Relaxed structures: Cs3CdH5

One point defect at a time was put into Cs3CdH5: H vacancy (6-fold site); Cd vacancy. The perfect cell has 36 atoms. Its lattice was held, and the atoms relaxed.

Cs3CdH5 (I4/mcm), relaxed in HSE06:
{"group": "I4/mcm", "cell": {"a": 8.445, "c": 12.752}, "sites": [["Cd", "4b", 0, 0.5, 0.25], ["Cs", "4a", 0, 0, 0.25], ["Cs", "8h", 0.1809, 0.3191, 0.5], ["H", "4c", 0, 0, 0], ["H", "16l", 0.1235, 0.3765, 0.1629]]}

Cs3CdH5 (I4/mcm), relaxed in PBEsol:
{"group": "I4/mcm", "cell": {"a": 8.215, "c": 12.49}, "sites": [["Cd", "4b", 0, 0.5, 0.25], ["Cs", "4a", 0, 0, 0.25], ["Cs", "8h", 0.1793, 0.3207, 0.5], ["H", "4c", 0, 0, 0], ["H", "16l", 0.1257, 0.3743, 0.1625]]}

A neutral H vacancy (6-fold site) in Cs3CdH5 (I4/mcm), 36-atom cell, spin-polarized, relaxed in HSE06:
{"group": "P4/m", "cell": {"a": 8.445, "c": 12.752}, "sites": [["Cd", "4i", 0, 0.5, 0.2509], ["Cs", "2g", 0, 0, 0.2582], ["Cs", "2h", 0.5, 0.5, 0.2511], ["Cs", "4j", 0.1834, 0.6708, 0], ["Cs", "4k", 0.1812, 0.32, 0.5], ["H", "1b", 0, 0, 0.5], ["H", "1c", 0.5, 0.5, 0], ["H", "1d", 0.5, 0.5, 0.5], ["H", "8l", 0.1226, 0.624, 0.3385], ["H", "8l", 0.1247, 0.3777, 0.1638]]}

A neutral H vacancy (6-fold site) in Cs3CdH5 (I4/mcm), 36-atom cell, spin-polarized, relaxed in PBEsol:
{"group": "P4/m", "cell": {"a": 8.215, "c": 12.49}, "sites": [["Cd", "4i", 0, 0.5, 0.2506], ["Cs", "2g", 0, 0, 0.2584], ["Cs", "2h", 0.5, 0.5, 0.2508], ["Cs", "4j", 0.1818, 0.6698, 0], ["Cs", "4k", 0.1797, 0.3215, 0.5], ["H", "1b", 0, 0, 0.5], ["H", "1c", 0.5, 0.5, 0], ["H", "1d", 0.5, 0.5, 0.5], ["H", "8l", 0.1255, 0.3742, 0.1627], ["H", "8l", 0.1255, 0.6255, 0.3388]]}

A neutral H vacancy (6-fold site) in Cs3CdH5 (I4/mcm), 36-atom cell, spin-polarized, relaxed in r2SCAN:
{"group": "P4/m", "cell": {"a": 8.377, "c": 12.7}, "sites": [["Cd", "4i", 0, 0.5, 0.2508], ["Cs", "2g", 0, 0, 0.2576], ["Cs", "2h", 0.5, 0.5, 0.2508], ["Cs", "4j", 0.182, 0.6711, 0], ["Cs", "4k", 0.18, 0.321, 0.5], ["H", "1b", 0, 0, 0.5], ["H", "1c", 0.5, 0.5, 0], ["H", "1d", 0.5, 0.5, 0.5], ["H", "8l", 0.1238, 0.6244, 0.3377], ["H", "8l", 0.1249, 0.3763, 0.1644]]}

A neutral Cd vacancy in Cs3CdH5 (I4/mcm), 36-atom cell, relaxed in HSE06:
35
Lattice="-8.4452 0 0 0 -8.4452 0 0 0 12.752" pbc="T T T"
Cs -2.677 -1.48 0.011
H -3.983 -4.22 0.063
Cs -6.795 -2.75 0.136
H -8.431 -0.066 0.08
H -7.268 -5.197 1.787
H -3.19 -7.426 2.082
H -5.269 -1.101 2.181
H -0.877 -2.654 2.671
H -0.579 -3.336 2.791
Cs -8.413 -7.65 3.23
Cs -4.163 -4.501 3.227
Cd -4.188 -0.049 3.226
H -3.103 -1.081 4.288
H -5.191 -7.421 4.361
H -1.121 -5.232 4.7
Cs -1.598 -2.764 6.314
H -4.404 -4.22 6.38
Cs -5.715 -1.486 6.418
H -8.402 -0.084 6.371
Cs -2.701 -6.942 6.484
Cs -7.026 -5.785 6.489
H -7.483 -3.14 8.386
H -5.303 -7.508 8.532
H -3.215 -1.156 8.463
H -1.115 -5.234 8.614
Cd -8.414 -4.175 9.6
Cs -4.197 -4.242 9.6
Cs -8.413 -0.115 9.601
Cd -4.203 -0.089 9.6
H -7.268 -5.226 10.596
H -3.101 -7.495 10.655
H -5.191 -1.14 10.75
H -0.899 -3.131 10.806
Cs -5.688 -6.925 12.737
Cs -1.356 -5.771 12.711

A neutral Cd vacancy in Cs3CdH5 (I4/mcm), 36-atom cell, relaxed in PBEsol:
35
Lattice="-8.215 0 0 0 -8.215 0 0 0 12.4899" pbc="T T T"
Cs -5.525 -6.737 0.02
Cs -1.304 -5.573 0.048
Cs -2.625 -1.423 0.002
H -3.906 -4.1 0.06
Cs -6.638 -2.689 0.129
H -8.202 -0.056 0.096
H -7.046 -5.046 1.85
H -3.075 -7.205 2.04
H -5.135 -1.076 2.119
H -0.899 -2.708 2.511
H -0.602 -3.396 2.712
Cs -8.184 -7.519 3.165
Cs -4.019 -4.326 3.164
Cd -4.068 -0.043 3.163
H -3 -1.065 4.216
H -5.064 -7.203 4.281
H -1.118 -5.074 4.505
Cs -1.529 -2.697 6.202
H -8.17 -0.071 6.235
Cs -2.631 -6.752 6.327
Cs -6.841 -5.594 6.277
H -4.247 -4.1 6.26
Cs -5.534 -1.428 6.309
H -7.228 -3.06 8.23
H -5.161 -7.243 8.338
H -3.093 -1.103 8.299
H -1.066 -5.125 8.386
Cd -8.184 -4.082 9.404
Cs -4.081 -4.139 9.409
Cs -8.185 -0.059 9.41
Cd -4.087 -0.047 9.408
H -7.088 -5.117 10.431
H -3.009 -7.232 10.463
H -5.084 -1.089 10.526
H -0.926 -3.051 10.568

A neutral Cd vacancy in Cs3CdH5 (I4/mcm), 36-atom cell, relaxed in r2SCAN:
35
Lattice="-8.3766 0 0 0 -8.3766 0 0 0 12.7" pbc="T T T"
Cs -5.63 -6.876 0.008
Cs -1.325 -5.688 0.056
H -3.967 -4.182 0.057
Cs -6.754 -2.745 0.123
H -8.365 -0.067 0.1
H -7.144 -5.155 1.879
H -3.162 -7.376 2.073
H -5.25 -1.101 2.204
H -0.913 -2.689 2.53
H -0.648 -3.359 2.747
Cs -8.339 -7.667 3.221
Cs -4.112 -4.42 3.217
Cd -4.15 -0.051 3.22
H -3.057 -1.083 4.26
H -5.139 -7.364 4.355
H -1.156 -5.175 4.584
Cs -1.566 -2.75 6.313
H -8.329 -0.078 6.341
Cs -2.682 -6.887 6.443
Cs -6.975 -5.707 6.383
H -4.339 -4.183 6.372
Cs -5.649 -1.467 6.407
H -7.376 -3.132 8.392
H -5.25 -7.403 8.491
H -1.071 -5.216 8.542
H -3.164 -1.118 8.453
Cd -8.343 -4.164 9.565
Cs -4.159 -4.226 9.566
Cs -8.344 -0.063 9.568
Cd -4.168 -0.054 9.563
H -3.083 -7.391 10.621
H -7.241 -5.211 10.596
H -0.933 -3.125 10.733
H -5.174 -1.101 10.686
Cs -2.675 -1.456 12.697
